CoNi2Ru (P3m1)

CoNi2Ru was derived from CoNi2Cu (P3m1; itself made from Cu by substitution) by replacing Cu by Ru.

We optimised the atoms and lattice with plane-wave PBEsol in VASP, keeping the symmetry. For comparison we relaxed it with the machine-learned potential MACE-MPA-0.

Computing times, on virtual CPUs of a shared server
Method | k-points | One run
PBEsol (VASP) | 18×18×5 | 3.7 min on 1 CPU
r2SCAN (VASP) | 18×18×5 | 9 min on 2 CPUs
MACE-MPA-0 | n/a | under 1 s on 1 CPU
One run is the wall time to compute the 4-atom cell from scratch, at fixed geometry with those k-points, plus any analysis of its bands, orbitals and charges, which differs between methods.

The plasma energy is the unscreened one, from the bands' slopes on the Fermi surface, which was sampled on a fine grid of its own, and not on the k-mesh. It is not the plasmon's energy, which is shifted by transitions between bands. Among metals that have been measured, Drude fits to optical data mostly come within 10% of such values for simple and noble metals. They are up to about 40% lower for transition metals and their compounds, and lower still for strongly correlated ones. The mean over directions is a root mean square. Bulk CoNi2Ru was computed with parallel spins. At its relaxed geometry under PBEsol, the lower of two antiparallel starts ends within 15 meV per magnetic atom, so the true order is left open.

data_CoNi2Ru
_symmetry_space_group_name_H-M 'P3m1'
_symmetry_Int_Tables_number 156
_cell_length_a 2.557
_cell_length_b 2.557
_cell_length_c 7.982
_cell_angle_alpha 90
_cell_angle_beta 90
_cell_angle_gamma 120
loop_
_atom_site_label
_atom_site_fract_x
_atom_site_fract_y
_atom_site_fract_z
Co1 0.3333 0.6667 0.6196
Ni1 0.3333 0.6667 0.13
Ni2 0.6667 0.3333 0.3782
Ru1 0.6667 0.3333 0.8722

Method | Formation energy (eV/atom) | Spin moment per atom (μB) | Volume per atom (Å³) | Drude plasma energy (mean over directions), in eV
PBEsol | 0.115 | 0.55 | 11.30 | 5.54
MACE-MPA-0 | 0.113 | n/a | 11.77 | n/a

It has no band gap in PBEsol, and the states at the Fermi level are mainly Ni d and Co d. r2SCAN in the program VASP disagrees on the spin moment per atom, giving 0.78 μB.

At 0 K, MACE-MPA-0 finds no imaginary vibration in a supercell of 64 atoms. In PBEsol it is unstable against its elements.